Trigonal SrCaNiGa from first principles

SrCaNiGa was built from SrCaRhGa (R3m) by replacing Rh by Ni.

Our DFT code relaxed the cell in r2SCAN, with our DFT code's soft PAW datasets, plane waves to 500 eV, Gaussian smearing of 0.1 eV. A copy was also relaxed with PBEsol (our DFT code).

Computing times, on virtual CPUs of a shared AMD EPYC server
Method | k-points | One run
r2SCAN (our DFT code) | 11×11×11 | 1.7 min on 1 CPU
PBEsol (our DFT code) | 11×11×11 | 76 s on 1 CPU
MS-B86bl (VASP) | 11×11×11 | not given
r2SCAN+rVV10 (our DFT code) | 11×11×11 | 82 s on 4 CPUs
HSE06 (our DFT code) | 9×9×9 | 57 s on 8 CPUs
HISS+SOC (our DFT code) | 9×9×9 | 3.9 min on 16 CPUs
PBEsol+DMFT (w2dynamics) | 10×10×10 | not given
One run is the wall time to compute the 4-atom cell from scratch, at fixed geometry with those k-points, plus any analysis of its bands, orbitals and charges, which differs between methods. DMFT's k-points and times are for primitive cells, which can have fewer atoms, and one run covers its bands and all the iterations of its loop.

The properties listed below are for a state with no moment on Ni. The plasma energy is the unscreened one, from the bands' slopes on the Fermi surface, which was sampled on a fine grid of its own, and not on the k-mesh. It is not the plasmon's energy, which is shifted by transitions between bands. Among metals that have been measured, Drude fits to optical data mostly come within 10% of such values for simple and noble metals. They are up to about 40% lower for transition metals and their compounds, and lower still for strongly correlated ones. The mean over directions is a root mean square. The resistivity is only the part that phonons cause in a perfect, ordered crystal, by the Boltzmann equation with harmonic phonons and no thermal expansion. In tests, half of 74 compounds measured 1.1 to 2 times r2SCAN's value, or 1.2 to 2.1 times PBEsol's, in part from their defects. A quarter measured more, carbides often several times as much, and a few about a third less than was computed. The mean over directions is the inverse of the mean conductivity, and is near a polycrystal's value.

Trigonal, R3m (No. 160, hexagonal axes), with a = 4.192 Å, c = 23.288 Å
Ca 3a (0, 0, 0.1730)
Ga 3a (0, 0, 0.7600)
Sr 3a (0, 0, 0.0022)
Ni 3a (0, 0, 0.4262)

At 0 K, r2SCAN finds no imaginary vibration in a supercell of 256 atoms.

Method | Formation energy (eV/atom) | Volume per atom (Å³) | Resistivity from phonons at 300 K (mean over directions), in μΩ cm | Drude plasma energy (mean over directions), in eV
r2SCAN | −0.308 | 29.53 | 27.5 | 4.24
PBEsol | −0.301 | 28.37 | 26.8 | 4.11

It has no band gap in r2SCAN. It has none in HSE06 or HISS+SOC either. Dynamical mean-field theory (PBEsol+DMFT in w2dynamics; U = 8.5 eV and J = 0.93 eV on Ni d) describes the paramagnet at 600 K. Such results depend on U and J. The paramagnet is a Fermi liquid. It has a mass enhancement of 1.1 and no large unscreened d moment.